Computed properties of HgPb2I4 (C2/m)

HgPb2I4 was built from HgPb2Br4 (C2/m) by replacing Br by I.

Our DFT code relaxed the cell in r2SCAN, with our DFT code's soft PAW datasets, plane waves to 500 eV, Gaussian smearing of 0.02 eV. That geometry also served for the hybrid HSE06 (VASP). A copy was also relaxed with PBEsol (our DFT code).

Computing times, on virtual CPUs of a shared AMD EPYC server
Method | k-points | One run
r2SCAN (our DFT code) | 6×4×6 | 2 min on 1 CPU
r2SCAN (VASP) | 6×4×6 | not given
PBEsol (our DFT code) | 6×4×6 | 77 s on 1 CPU
rSCAN (VASP) | 6×4×6 | not given
DD-RSH-CAM (VASP) | 3×2×3 | not given
HSE06 (VASP) | 4×2×4 | not given
One run is the wall time to compute the 7-atom cell from scratch, at fixed geometry with those k-points, plus any analysis of its bands, orbitals and charges, which differs between methods. One run of DD-RSH-CAM (VASP) leaves out the run for its permittivity. Semilocal runs correct the energies, forces and stresses of HSE06 (VASP) for a coarse k-mesh, and a single run's time leaves them out.

The cell's proportions changed by 29% as it relaxed. Spin-orbit coupling is left out of the properties listed below, though the crystal holds Hg, I and Pb. The formation energy's elemental references include the I2 molecule. The HSE06 k-mesh is coarse, which can put its gap about 0.05 eV off.

The crystal is monoclinic (C2/m). Its primitive cell in JSON:
{"lattice_angstrom": [[0.0, 4.6038, 0.0], [-3.4432, 0.0, 7.2569], [10.4787, -2.3019, 0.6495]], "species": ["I", "I", "I", "I", "Hg", "Pb", "Pb"], "fractional": [[0.1548, 0.822, 0.3095], [0.8452, 0.178, 0.6905], [0.3463, 0.673, 0.6927], [0.6537, 0.327, 0.3073], [0.0, 0.0, 0.0], [0.2489, 0.2498, 0.4979], [0.7511, 0.7502, 0.5021]]}

At 0 K, r2SCAN finds no imaginary vibration at the zone centre, though PBEsol finds a vibration that is very soft or unstable.

Band gap (eV): r2SCAN gives 2.33, HSE06 gives 2.56, PBEsol gives 1.69
Formation energy (eV/atom): r2SCAN gives −0.746, PBEsol gives −0.650
Volume per atom (Å³): r2SCAN gives 51.48, PBEsol gives 46.92
Bulk modulus (GPa): PBEsol gives 6

In r2SCAN the gap is indirect; the valence edge is mainly Hg s and I p; the conduction edge is mainly Pb p. The hybrid HSE06 in our DFT code has no result, as it relaxes the parent to another structure.